Relaxed structures: Pd2CuSn

One point defect at a time was put into Pd2CuSn: Cu vacancy; Sn-on-Cu antisite; Sn-on-Pd antisite. The perfect cell has 32 atoms. Its lattice was held, and the atoms relaxed.

Pd2CuSn (P4/mmm), relaxed in r2SCAN+D3(BJ)-ATM:
{"group": "P4/mmm", "cell": {"a": 3.996, "c": 3.81}, "sites": [["Cu", "1c", 0.5, 0.5, 0], ["Pd", "2e", 0, 0.5, 0.5], ["Sn", "1a", 0, 0, 0]]}

A neutral Cu vacancy in Pd2CuSn (P4/mmm), 32-atom cell, relaxed in r2SCAN+D3(BJ)-ATM:
{"group": "I4/mmm", "cell": {"a": 7.992, "c": 15.24}, "sites": [["Cu", "2b", 0, 0, 0.5], ["Cu", "4c", 0, 0.5, 0], ["Cu", "4d", 0, 0.5, 0.25], ["Cu", "4e", 0, 0, 0.2509], ["Pd", "16n", 0, 0.2491, 0.3767], ["Pd", "16n", 0, 0.2513, 0.1265], ["Sn", "8f", 0.25, 0.25, 0.25], ["Sn", "8h", 0.2427, 0.2427, 0]]}

A neutral Sn-on-Cu antisite in Pd2CuSn (P4/mmm), 32-atom cell, relaxed in r2SCAN:
{"group": "I4/mmm", "cell": {"a": 8.019, "c": 15.285}, "sites": [["Cu", "2a", 0, 0, 0], ["Cu", "4c", 0, 0.5, 0], ["Cu", "4d", 0, 0.5, 0.25], ["Cu", "4e", 0, 0, 0.2538], ["Pd", "16n", 0, 0.2491, 0.1298], ["Pd", "16n", 0, 0.2531, 0.3772], ["Sn", "2b", 0, 0, 0.5], ["Sn", "8f", 0.25, 0.25, 0.25], ["Sn", "8h", 0.2344, 0.2344, 0]]}

A neutral Sn-on-Cu antisite in Pd2CuSn (P4/mmm), 32-atom cell, relaxed in PBEsol:
{"group": "I4/mmm", "cell": {"a": 7.956, "c": 15.236}, "sites": [["Cu", "2a", 0, 0, 0], ["Cu", "4c", 0, 0.5, 0], ["Cu", "4d", 0, 0.5, 0.25], ["Cu", "4e", 0, 0, 0.2539], ["Pd", "16n", 0, 0.249, 0.1294], ["Pd", "16n", 0, 0.2533, 0.3771], ["Sn", "2b", 0, 0, 0.5], ["Sn", "8f", 0.25, 0.25, 0.25], ["Sn", "8h", 0.2346, 0.2346, 0]]}

A neutral Sn-on-Cu antisite in Pd2CuSn (P4/mmm), 32-atom cell, relaxed in r2SCAN+D3(BJ)-ATM:
{"group": "I4/mmm", "cell": {"a": 7.992, "c": 15.24}, "sites": [["Cu", "2b", 0, 0, 0.5], ["Cu", "4c", 0, 0.5, 0], ["Cu", "4d", 0, 0.5, 0.25], ["Cu", "4e", 0, 0, 0.2462], ["Pd", "16n", 0, 0.2491, 0.3703], ["Pd", "16n", 0, 0.2532, 0.1229], ["Sn", "2a", 0, 0, 0], ["Sn", "8f", 0.25, 0.25, 0.25], ["Sn", "8h", 0.2346, 0.2346, 0.5]]}

A neutral Sn-on-Pd antisite in Pd2CuSn (P4/mmm), 32-atom cell, relaxed in r2SCAN:
{"group": "Immm", "cell": {"a": 8.019, "b": 8.019, "c": 15.285}, "sites": [["Cu", "8m", 0.244, 0.5, 0.1271], ["Cu", "8m", 0.2464, 0.5, 0.3753], ["Pd", "2a", 0, 0, 0], ["Pd", "2b", 0, 0.5, 0.5], ["Pd", "2c", 0, 0, 0.5], ["Pd", "4i", 0, 0, 0.2619], ["Pd", "4j", 0, 0.5, 0.2517], ["Pd", "8k", 0.25, 0.25, 0.25], ["Pd", "8n", 0.2428, 0.2538, 0], ["Sn", "2d", 0, 0.5, 0], ["Sn", "8l", 0, 0.2313, 0.1335], ["Sn", "8l", 0, 0.2538, 0.3778]]}

A neutral Sn-on-Pd antisite in Pd2CuSn (P4/mmm), 32-atom cell, relaxed in PBEsol:
{"group": "Immm", "cell": {"a": 7.956, "b": 7.956, "c": 15.236}, "sites": [["Cu", "8m", 0.2453, 0.5, 0.1269], ["Cu", "8m", 0.2458, 0.5, 0.3751], ["Pd", "2a", 0, 0, 0], ["Pd", "2b", 0, 0.5, 0.5], ["Pd", "2c", 0, 0, 0.5], ["Pd", "4i", 0, 0, 0.2607], ["Pd", "4j", 0, 0.5, 0.2505], ["Pd", "8k", 0.25, 0.25, 0.25], ["Pd", "8n", 0.2432, 0.2528, 0], ["Sn", "2d", 0, 0.5, 0], ["Sn", "8l", 0, 0.2316, 0.133], ["Sn", "8l", 0, 0.2536, 0.3775]]}

A neutral Sn-on-Pd antisite in Pd2CuSn (P4/mmm), 32-atom cell, relaxed in r2SCAN+D3(BJ)-ATM:
{"group": "Immm", "cell": {"a": 7.992, "b": 7.992, "c": 15.24}, "sites": [["Cu", "8m", 0.2442, 0.5, 0.127], ["Cu", "8m", 0.2464, 0.5, 0.3753], ["Pd", "2a", 0, 0, 0], ["Pd", "2b", 0, 0.5, 0.5], ["Pd", "2c", 0, 0, 0.5], ["Pd", "4i", 0, 0, 0.2616], ["Pd", "4j", 0, 0.5, 0.2515], ["Pd", "8k", 0.25, 0.25, 0.25], ["Pd", "8n", 0.2429, 0.2537, 0], ["Sn", "2d", 0, 0.5, 0], ["Sn", "8l", 0, 0.2315, 0.1333], ["Sn", "8l", 0, 0.2537, 0.3777]]}
